Relaxed structures: Ba2Ag2Sn

Films of Ba2Ag2Sn with (010) faces were cut to different thicknesses. Each has the bulk's composition, and bare surfaces. Indices refer to the conventional cell of the ordered crystal (C2/c). The in-plane lattice was held at the bulk's, and all atoms relaxed.

Ba2Ag2Sn (C2/c), relaxed in PBEsol:
{"group": "C2/c", "cell": {"a": 10.735, "b": 6.277, "c": 9.022, "beta": 104.63}, "sites": [["Ag", "8f", 0.136, 0.368, 0.495], ["Ba", "8f", 0.1489, 0.145, 0.15], ["Sn", "4e", 0, 0.3435, 0.75]]}

The (010) surface of Ba2Ag2Sn (C2/c), 6.3 Å film, relaxed in r2SCAN:
20
Lattice="9.2261 -0.0238 0 -2.8005 10.5712 0 0 0 18.1046" pbc="T T F"
Ba 2.201 3.255 6.343
Ba -0.389 7.305 6.343
Sn 2.307 -0.006 6.93
Ag 8.863 0.836 7.232
Ag 2.176 9.699 7.232
Ba 6.859 3.423 7.997
Ba 4.18 7.112 7.997
Ag 4.151 1.356 8.656
Ag -2.338 9.204 8.656
Sn 0.906 5.28 8.923
Sn 6.92 -0.018 9.181
Ag 3.675 3.906 9.448
Ag 7.364 6.629 9.448
Ba 0.967 1.839 10.107
Ba 0.845 8.721 10.107
Ag -1.037 4.425 10.872
Ag 2.849 6.134 10.872
Sn 5.519 5.268 11.175
Ba 5.624 2.007 11.762
Ba 5.414 8.528 11.762

The (010) surface of Ba2Ag2Sn (C2/c), 6.3 Å film, relaxed in PBEsol:
20
Lattice="9.0222 0.0007 0 -2.711 10.3863 0 0 0 18.1046" pbc="T T F"
Ba 2.15 3.235 6.419
Ba -0.35 7.152 6.419
Sn 2.256 0 6.942
Ag 8.666 0.909 7.193
Ag 2.156 9.478 7.193
Ba 6.717 3.427 8.031
Ba 4.105 6.96 8.031
Ag 4.101 1.341 8.628
Ag -2.301 9.045 8.628
Sn 0.9 5.193 9.006
Sn 6.767 0.001 9.099
Ag 3.566 3.852 9.477
Ag 7.257 6.535 9.477
Ba 0.95 1.767 10.074
Ba 0.85 8.62 10.074
Ag -1 4.285 10.911
Ag 2.8 6.102 10.911
Sn 5.411 5.194 11.162
Ba 5.517 1.959 11.686
Ba 5.306 8.428 11.686

The (010) surface of Ba2Ag2Sn (C2/c), 9.4 Å film, relaxed in r2SCAN:
30
Lattice="9.2261 -0.0238 0 -2.8005 10.5712 0 0 0 21.2431" pbc="T T F"
Ba 2.323 3.427 6.47
Ba -0.511 7.132 6.47
Sn 2.307 -0.006 6.642
Ag 8.904 0.756 6.816
Ag 2.135 9.779 6.816
Ba 6.93 3.584 8.292
Ba 4.109 6.952 8.292
Ag 4.177 1.54 8.37
Ag -2.364 9.019 8.37
Sn 6.92 -0.018 8.552
Sn 0.906 5.28 9.399
Ba 0.983 1.629 9.735
Ba 0.83 8.93 9.735
Ag 3.676 3.973 9.777
Ag 7.362 6.562 9.777
Ba 5.596 1.617 11.509
Ag -0.937 3.985 11.467
Ag 2.749 6.574 11.467
Ba 5.443 8.919 11.509
Sn 5.519 5.268 11.844
Sn 2.307 -0.006 12.691
Ag 8.79 1.528 12.874
Ag 2.249 9.007 12.874
Ba 2.317 3.595 12.951
Ba -0.504 6.964 12.951
Ag 4.291 0.768 14.427
Ag -2.478 9.791 14.427
Sn 6.92 -0.018 14.601
Ba 6.936 3.415 14.773
Ba 4.102 7.12 14.773

The (010) surface of Ba2Ag2Sn (C2/c), 9.4 Å film, relaxed in PBEsol:
30
Lattice="9.0222 0.0007 0 -2.711 10.3863 0 0 0 21.2431" pbc="T T F"
Ba 2.223 3.394 6.56
Ba -0.423 6.993 6.56
Sn 2.256 0 6.661
Ag 8.712 0.907 6.848
Ag 2.111 9.481 6.848
Ba 6.788 3.559 8.343
Ba 4.035 6.829 8.343
Ag 4.113 1.479 8.356
Ag -2.313 8.908 8.356
Sn 6.767 0.001 8.546
Sn 0.9 5.193 9.503
Ba 0.97 1.593 9.762
Ag 3.606 3.886 9.768
Ag 7.216 6.502 9.768
Ba 0.83 8.794 9.762
Ba 5.481 1.593 11.481
Ag -0.905 3.885 11.475
Ag 2.705 6.501 11.475
Ba 5.341 8.794 11.481
Sn 5.411 5.194 11.74
Sn 2.256 0 12.697
Ag 8.624 1.479 12.887
Ba 2.277 3.558 12.9
Ba -0.476 6.828 12.9
Ag 2.198 8.908 12.887
Ag 4.201 0.906 14.395
Ag -2.401 9.48 14.395
Sn 6.767 0.001 14.582
Ba 6.735 3.394 14.683
Ba 4.088 6.993 14.683

The (010) surface of Ba2Ag2Sn (C2/c), 12.6 Å film, relaxed in r2SCAN:
40
Lattice="9.2261 -0.0238 0 -2.8005 10.5712 0 0 0 24.3816" pbc="T T F"
Ba 2.277 3.403 6.469
Ba -0.465 7.156 6.469
Sn 2.307 -0.006 6.623
Ag 8.899 0.796 6.874
Ag 2.139 9.739 6.874
Ba 6.91 3.56 8.274
Ba 4.129 6.976 8.274
Ag 4.182 1.494 8.358
Ag -2.37 9.066 8.358
Sn 6.92 -0.018 8.63
Sn 0.906 5.28 9.39
Ag 3.676 3.921 9.643
Ag 7.362 6.615 9.643
Ba 0.999 1.567 9.795
Ba 0.814 8.992 9.795
Ag -0.966 3.848 11.372
Ag 2.779 6.711 11.372
Sn 5.519 5.268 11.514
Ba 5.555 1.587 11.61
Ba 5.483 8.948 11.61
Ba 2.271 3.675 12.772
Ba -0.458 6.885 12.772
Sn 2.307 -0.006 12.868
Ag 8.792 1.414 13.009
Ag 2.246 9.122 13.009
Ba 6.827 3.695 14.587
Ba 4.211 6.841 14.587
Ag 4.149 1.341 14.739
Ag -2.337 9.218 14.739
Sn 6.92 -0.018 14.991
Sn 0.906 5.28 15.752
Ag 3.643 3.768 16.024
Ag 7.395 6.767 16.024
Ba 0.916 1.702 16.108
Ba 0.897 8.857 16.108
Ag -1.073 4.465 17.508
Ag 2.886 6.094 17.508
Sn 5.519 5.268 17.759
Ba 5.549 1.858 17.913
Ba 5.49 8.677 17.913

The (010) surface of Ba2Ag2Sn (C2/c), 12.6 Å film, relaxed in PBEsol:
40
Lattice="9.0222 0.0007 0 -2.711 10.3863 0 0 0 24.3816" pbc="T T F"
Ba 2.187 3.372 6.577
Ba -0.386 7.015 6.577
Sn 2.256 0 6.663
Ag 8.705 0.93 6.928
Ag 2.117 9.457 6.928
Ba 6.768 3.531 8.325
Ba 4.055 6.856 8.325
Ag 4.118 1.442 8.367
Ag -2.318 8.944 8.367
Sn 6.767 0.001 8.648
Sn 0.9 5.193 9.494
Ag 3.594 3.844 9.672
Ag 7.229 6.544 9.672
Ba 0.984 1.543 9.839
Ba 0.816 8.844 9.839
Ag -0.938 3.785 11.381
Ag 2.738 6.601 11.381
Sn 5.411 5.194 11.494
Ba 5.434 1.571 11.607
Ba 5.388 8.817 11.607
Ba 2.233 3.623 12.775
Ba -0.433 6.763 12.775
Sn 2.256 0 12.887
Ag 8.604 1.408 13
Ag 2.218 8.979 13
Ba 6.682 3.651 14.542
Ba 4.14 6.736 14.542
Ag 4.073 1.35 14.709
Ag -2.273 9.036 14.709
Sn 6.767 0.001 14.888
Sn 0.9 5.193 15.733
Ag 3.548 3.752 16.014
Ag 7.274 6.636 16.014
Ba 0.899 1.663 16.056
Ba 0.901 8.724 16.056
Ag -1.039 4.264 17.453
Ag 2.839 6.123 17.453
Sn 5.411 5.194 17.718
Ba 5.48 1.822 17.804
Ba 5.342 8.565 17.804
